Relaxed structures: TlI

Sheets with different numbers of (010) layers were taken from layered TlI, stacked as in the bulk. Each sheet stands free in vacuum, and its atoms and in-plane lattice relaxed.

TlI (Cmcm), relaxed in rev-vdW-DF2 (VASP):
{"group": "Cmcm", "cell": {"a": 4.595, "b": 12.936, "c": 5.244}, "sites": [["I", "4c", 0, 0.1344, 0.25], ["Tl", "4c", 0, 0.3927, 0.25]]}

A sheet of TlI (Cmcm), 4 layers, relaxed in rev-vdW-DF2 (VASP):
16
Lattice="5.141 0 0 0 4.6839 0 0 0 36.0961" pbc="T T F"
Tl 3.856 2.342 6.548
I 1.285 0 6.836
I 3.856 2.342 9.841
Tl 1.285 0 10.163
Tl 3.856 0 12.966
I 1.285 2.342 13.328
I 3.856 0 16.294
Tl 1.285 2.342 16.657
Tl 3.856 2.342 19.439
I 1.285 0 19.802
I 3.856 2.342 22.768
Tl 1.285 0 23.13
Tl 3.856 0 25.933
I 1.285 2.342 26.255
I 3.856 0 29.26
Tl 1.285 2.342 29.548
